Crystal record: WMo6CrN8 (Pm)

The starting structure is that of MoN (P6_3/mmc), with 1/8 of the Mo replaced by Cr and 1/8 of the Mo replaced by W in one ordered arrangement.

How was it computed?
The geometry is from LDA (VASP, 520 eV cutoff) under symmetry constraints. Values from the machine-learned potential PET-OMat-S follow a separate relaxation.

Computing times, on virtual CPUs of a shared server
Method | k-points | One run
LDA (VASP) | 6×11×3 | 3.9 min on 6 CPUs
r2SCAN (VASP) | 6×11×3 | 5.5 min on 8 CPUs
PET-OMat-S | n/a | under 1 s on 1 CPU
One run is the wall time to compute the 16-atom cell from scratch, at fixed geometry with those k-points, plus any analysis of its bands, orbitals and charges, which differs between methods.

The density of states is a broadened average over interpolated bands, and can be 20% or more from the value at the Fermi level itself. The properties listed below are for a state with no moment on Cr.

Where are the atoms?
The crystal is monoclinic (Pm). Its primitive cell in POSCAR format:
WMo6CrN8
1.0
4.8481 0 -0.0001
0 2.7991 0
-0.0049 0 11.173
N Cr Mo W
8 1 6 1
Direct
0.1716 0.5 0.3677
0.8342 0.5 0.6273
0.8324 0.5 0.8725
0.1737 0.5 0.1329
0.6601 0 0.3669
0.3341 0 0.6271
0.3362 0 0.8726
0.6596 0 0.1332
0.4974 0.5 0.251
0.9991 0 0.2504
0.0011 0 0.7496
0.0001 0 0.4974
0.0006 0 0.0025
0.501 0.5 0.749
0.4993 0.5 0.4947
0.4995 0.5 0.0052

What does the calculation predict?
Property | Method and value
Formation energy (eV/atom) | LDA gives −0.813, PET-OMat-S gives −0.454
Volume per atom (Å³) | LDA gives 9.48, PET-OMat-S gives 9.87
Bulk modulus (GPa) | PET-OMat-S gives 347
Density of states within 0.4 eV of E_F (states/eV per atom) | LDA gives 0.45

It has no band gap in LDA, and the states at the Fermi level are mainly Mo d and Cr d.

What is known of its stability?
At 0 K, PET-OMat-S finds no imaginary vibration in a supercell of 64 atoms.